Relaxed structures: PdCo2Ta4Se12

One point defect at a time was put into a sheet of PdCo2Ta4Se12: Ta-on-Co antisite; Co-on-Se antisite (site 3 of 6); Se vacancy (site 6 of 6). The perfect cell has 38 atoms. Its lattice was held, and the atoms relaxed.

A sheet of PdCo2Ta4Se12, spin-polarized, relaxed in PBEsol:
38
Lattice="17.9952 -0.0039 0 -0.6253 6.6873 0 0 0 18.2273" pbc="T T F"
Se 4.099 2.072 6.528
Se 3.786 5.416 6.528
Se 7.043 0.658 6.687
Se 6.73 4.002 6.687
Se 1.335 0.125 7.07
Se 1.023 3.469 7.07
Se 9.664 2.593 7.815
Se 9.352 5.936 7.815
Co 5.073 0.478 7.947
Se 15.596 3.145 7.873
Co 4.761 3.822 7.947
Se 15.284 6.489 7.873
Ta 2.54 1.925 8.48
Ta 2.227 5.268 8.48
Se 12.837 1.195 8.589
Ta 7.134 2.355 8.574
Se 12.524 4.539 8.589
Ta 6.822 5.699 8.574
Pd 0 0 9.114
Pd -0.313 3.344 9.114
Se 4.846 2.144 9.638
Se 4.533 5.488 9.638
Ta 10.548 0.984 9.653
Ta 15.143 1.415 9.748
Ta 10.236 4.328 9.653
Ta 14.83 4.759 9.748
Co 12.609 2.862 10.28
Co 12.297 6.205 10.28
Se 2.086 0.195 10.354
Se 8.018 0.747 10.413
Se 1.774 3.538 10.354
Se 7.706 4.091 10.413
Se 16.347 3.214 11.157
Se 16.035 6.558 11.157
Se 10.64 2.682 11.54
Se 10.327 6.025 11.54
Se 13.584 1.267 11.699
Se 13.271 4.611 11.699

A neutral Ta-on-Co antisite in a sheet of PdCo2Ta4Se12, 38-atom cell, spin-polarized, relaxed in PBEsol:
38
Lattice="17.9952 -0.0039 0 -0.6253 6.6873 0 0 0 18.2273" pbc="T T F"
Se 4.114 2.051 6.421
Se 3.801 5.39 6.422
Se 7.069 0.651 6.621
Se 6.753 3.995 6.621
Se 1.358 0.1 6.919
Se 0.95 3.436 7.001
Co 5.08 0.451 7.843
Se 9.667 2.578 7.832
Co 4.762 3.796 7.845
Se 9.412 5.929 7.78
Se 15.489 3.176 7.875
Se 15.292 6.55 7.893
Ta 2.531 1.89 8.352
Ta 2.215 5.259 8.353
Ta 7.12 2.332 8.514
Ta 6.834 5.675 8.512
Se 12.516 4.633 8.653
Se 12.809 1.175 8.827
Pd 0.071 0.045 9.015
Pd 17.635 3.316 9.058
Se 4.823 2.121 9.538
Se 4.532 5.455 9.53
Ta 10.377 0.876 9.678
Ta 10.114 4.303 9.685
Ta 15.186 1.467 9.803
Ta 14.893 4.794 9.772
Se 2.175 0.179 10.247
Se 1.749 3.514 10.223
Se 7.899 0.715 10.406
Se 7.605 4.068 10.393
Co 12.323 6.127 10.474
Ta 12.615 3.08 10.703
Se 16.19 6.616 11.092
Se 16.41 3.261 11.167
Se 10.383 2.624 11.644
Se 10.242 6.001 11.598
Se 13.757 1.165 11.94
Se 13.592 4.845 12.07

A neutral Co-on-Se antisite (site 3 of 6) in a sheet of PdCo2Ta4Se12, 38-atom cell, spin-polarized, relaxed in PBEsol:
38
Lattice="17.9952 -0.0039 0 -0.6253 6.6873 0 0 0 18.2273" pbc="T T F"
Se 4.096 2.087 6.491
Se 3.79 5.426 6.487
Se 7.064 0.685 6.646
Se 6.753 4.027 6.654
Se 1.352 0.134 7.002
Se 0.909 3.466 7.08
Se 9.746 2.607 7.834
Se 9.41 5.987 7.839
Co 5.095 0.491 7.899
Se 15.232 2.872 7.902
Co 4.769 3.834 7.901
Se 15.336 6.302 7.959
Ta 2.518 1.915 8.431
Ta 2.205 5.287 8.423
Ta 7.166 2.372 8.541
Ta 6.845 5.728 8.539
Se 12.518 4.639 8.592
Co 13.055 1.609 8.676
Pd 17.502 3.197 9.071
Pd -0.545 6.63 9.102
Se 4.855 2.161 9.586
Se 4.539 5.495 9.583
Ta 10.695 1.019 9.663
Ta 10.281 4.372 9.707
Ta 14.813 4.604 9.841
Ta 15.201 1.225 9.876
Se 1.611 3.528 10.249
Se 2.178 0.211 10.325
Co 12.278 6.319 10.27
Se 8.065 0.782 10.362
Co 12.553 2.982 10.362
Se 7.712 4.12 10.378
Se 16.334 3.049 11.233
Se 16.179 6.352 11.176
Se 10.555 2.702 11.585
Se 10.306 6.066 11.57
Se 13.505 1.322 11.71
Se 13.243 4.722 11.773

A neutral Se vacancy (site 6 of 6) in a sheet of PdCo2Ta4Se12, 38-atom cell, relaxed in PBEsol:
37
Lattice="17.9952 -0.0039 0 -0.6253 6.6873 0 0 0 18.2273" pbc="T T F"
Se 4.1 2.077 6.665
Se 3.788 5.41 6.664
Se 7.032 0.654 6.856
Se 6.702 4 6.862
Se 1.443 0.135 7.003
Se 0.953 3.462 7.144
Se 15.479 3.137 7.58
Se 15.298 6.494 7.605
Se 9.622 2.592 7.905
Se 9.304 5.93 7.904
Co 5.061 0.477 8.092
Co 4.722 3.817 8.102
Se 12.841 1.163 8.479
Se 12.524 4.573 8.478
Ta 2.47 1.926 8.557
Ta 2.158 5.252 8.556
Ta 7.088 2.35 8.741
Ta 6.776 5.697 8.748
Pd 17.354 6.677 8.946
Pd 17.357 3.306 9.069
Ta 15.207 1.43 9.461
Ta 14.897 4.765 9.462
Ta 10.613 0.98 9.691
Ta 10.303 4.339 9.694
Se 4.778 2.137 9.784
Se 4.465 5.481 9.784
Co 12.725 2.873 10.14
Co 12.365 6.213 10.192
Se 1.969 0.183 10.376
Se 1.445 3.508 10.385
Se 8.086 0.755 10.538
Se 7.773 4.094 10.539
Se 16.047 6.563 10.958
Se 13.805 1.321 11.518
Se 10.84 2.7 11.547
Se 13.501 4.6 11.518
Se 10.474 6.04 11.573
